Orthorhombic MnNi3Se2S2 from first principles

This crystal was derived from CoNi3Se4 (P-43m) by making a 1 + 1 superlattice of Se and S (001) planes (on the ordered crystal's own axes), then replacing Co by Mn.

Structure relaxed by PBEsol in our DFT code. Also run on that structure: the hybrid HSE06 (VASP). Relaxed separately: the machine-learned potential SevenNet-l3i5 and r2SCAN (VASP).

Computing times, on virtual CPUs of a shared AMD EPYC server
Method | k-points | One run
PBEsol (our DFT code) | 8×8×8 | 96 s on 1 CPU
MS1 (VASP) | 8×8×8 | not given
r2SCAN (VASP) | 8×8×8 | not given
HSE06 (VASP) | 6×6×6 | not given
SevenNet-l3i5 | n/a | under 1 s on 1 CPU
PBEsol+DMFT (w2dynamics) | 8×8×8 | not given
One run is the wall time to compute the 8-atom cell from scratch, at fixed geometry with those k-points, plus any analysis of its bands, orbitals and charges, which differs between methods. HSE06 (VASP) takes its exact exchange from every second k-point along each axis. DMFT's k-points and times are for primitive cells, which can have fewer atoms, and one run covers its bands and all the iterations of its loop.

The properties listed below are for a state with no moment on Mn or Ni. The formation energy's elemental references include antiferromagnetic fcc Mn and the S8 molecule. HSE06 tends to make a metal's bands too wide and its moments too large, so a GGA is often nearer to measurement. The density of states is a broadened average over interpolated bands, and can be 20% or more from the value at the Fermi level itself.

The crystal is orthorhombic (Cmm2). Its primitive cell in fractional coordinates:
a, b, c = 5.166, 5.166, 5.165 Å; α, β, γ = 90°, 90°, 88.5°
Mn 0.5 0.5 0.4993
Ni 0.5 0 0.486
Ni 0.5 0.5 0.008
Ni 0 0.5 0.486
S 0.7345 0.7345 0.2582
S 0.2655 0.2655 0.2582
Se 0.2399 0.7601 0.7521
Se 0.7601 0.2399 0.7521

Formation energy (eV/atom): PBEsol gives −0.487, SevenNet-l3i5 gives −0.420, r2SCAN gives −0.458
Volume per atom (Å³): PBEsol gives 17.23, SevenNet-l3i5 gives 17.64, r2SCAN gives 17.71
Bulk modulus (GPa): SevenNet-l3i5 gives 32
Density of states at E_F (states/eV per atom): PBEsol gives 0.54, HSE06 gives 0.31, r2SCAN gives 0.52
Highest phonon at Γ (cm⁻¹): PBEsol gives 427, SevenNet-l3i5 gives 363

It has no band gap in PBEsol. It has none in HSE06 either. The hybrid HSE06 in our DFT code has no result, as its electronic state failed the program's own checks. Dynamical mean-field theory (PBEsol+DMFT in w2dynamics; U = 6 eV and J = 0.76 eV on Mn d; U = 8.5 eV and J = 0.93 eV on Ni d; a static U of 3 eV on S p and 3 eV on Se p) describes the paramagnet at 600 K. Such results depend on U and J, and some true Mott insulators stay metals. The paramagnet is a Fermi liquid. It has a mass enhancement of 1.3 and no large unscreened d moment.

At 0 K, PBEsol finds no imaginary vibration at the zone centre.